Computed properties of InGa3N3As (Cm)

InGa3N3As was modelled from In4N3As (Cm; itself made from InN by substitution) by replacing 75% of the In by Ga in an ordered pattern.

Method
VASP relaxed the cell in PBEsol, with PBE PAW potentials (N, Ga_d, As, In_d), a 520 eV cutoff, Gaussian smearing of 0.1 eV. A copy was also relaxed with the machine-learned potential PET-OMAD-S.

Computing times, on virtual CPUs of a shared server
Method | k-points | One run
PBEsol (VASP) | 11×7×11 | 3.5 min on 4 CPUs
PET-OMAD-S | n/a | under 1 s on 1 CPU
One run is the wall time to compute the 8-atom cell from scratch, at fixed geometry with those k-points, plus any analysis of its bands, orbitals and charges, which differs between methods.

The density of states is a broadened average over interpolated bands, and can be 20% or more from the value at the Fermi level itself.

Properties
Formation energy (eV/atom): PBEsol gives −0.104, PET-OMAD-S gives −0.116
Volume per atom (Å³): PBEsol gives 16.49, PET-OMAD-S gives 16.25
Bulk modulus (GPa): PET-OMAD-S gives 88
Density of states within 0.4 eV of E_F (states/eV per atom): PBEsol gives 0.14

It has no band gap in PBEsol. The tight-binding model GFN1-xTB has no result, as it relaxes the crystal to another structure.

Stability
At 0 K, PET-OMAD-S finds it unstable, with imaginary vibration in a supercell of 64 atoms (down to 47i cm⁻¹).

Structure
The crystal is monoclinic (Cm). Its primitive cell in extended XYZ format, in Å:
8
Lattice="0 3.3396 0 -3.4648 0 5.7502 7.0894 -1.6698 -0.3674" pbc="T T T"
N 1.931 0 3.436
N 0.025 1.67 1.363
N 4.559 1.67 0.202
As -1.482 0 4.076
Ga 0.678 0 5.187
Ga 1.477 1.67 2.601
Ga 6.047 1.67 1.323
In 3.835 0 4.546